Relaxed structures: WMoS2Se2

In WMoS2Se2, one W atom in 4 was replaced by Fe or Ta. All runs used one cell of 24 atoms, in which the atoms and the lattice relaxed.

Fe substituting for W in WMoS2Se2 (P3m1), 1 in 4, spin-polarized, relaxed in PBE+D3(BJ):
{"group": "P3m1", "cell": {"a": 6.43, "c": 12.344}, "sites": [["Fe", "1a", 0, 0, 0.7531], ["Mo", "1b", "1/3", "2/3", 0.2546], ["Mo", "3d", 0.3334, 0.1667, 0.255], ["S", "1a", 0, 0, 0.3787], ["S", "1b", "1/3", "2/3", 0.8817], ["S", "3d", 0.0001, 0.5001, 0.3788], ["S", "3d", 0.3206, 0.1603, 0.8738], ["Se", "1a", 0, 0, 0.1166], ["Se", "1b", "1/3", "2/3", 0.617], ["Se", "3d", 0.3281, 0.164, 0.6188], ["Se", "3d", 0.5003, 0.0007, 0.1163], ["W", "3d", 0.0021, 0.501, 0.7567]]}

Ta substituting for W in WMoS2Se2 (P3m1), 1 in 4, relaxed in PBE+D3(BJ):
{"group": "P3m1", "cell": {"a": 6.48, "c": 12.27}, "sites": [["Mo", "1b", "1/3", "2/3", 0.254], ["Mo", "3d", 0.3334, 0.1667, 0.2541], ["S", "1a", 0, 0, 0.3778], ["S", "1b", "1/3", "2/3", 0.879], ["S", "3d", 0, 0.5, 0.3777], ["S", "3d", 0.3378, 0.1689, 0.8808], ["Se", "1a", 0, 0, 0.1157], ["Se", "1b", "1/3", "2/3", 0.6174], ["Se", "3d", 0.3367, 0.1683, 0.6156], ["Se", "3d", 0.5001, 0.0002, 0.1155], ["Ta", "1a", 0, 0, 0.7567], ["W", "3d", 0.5005, 0.0011, 0.7561]]}
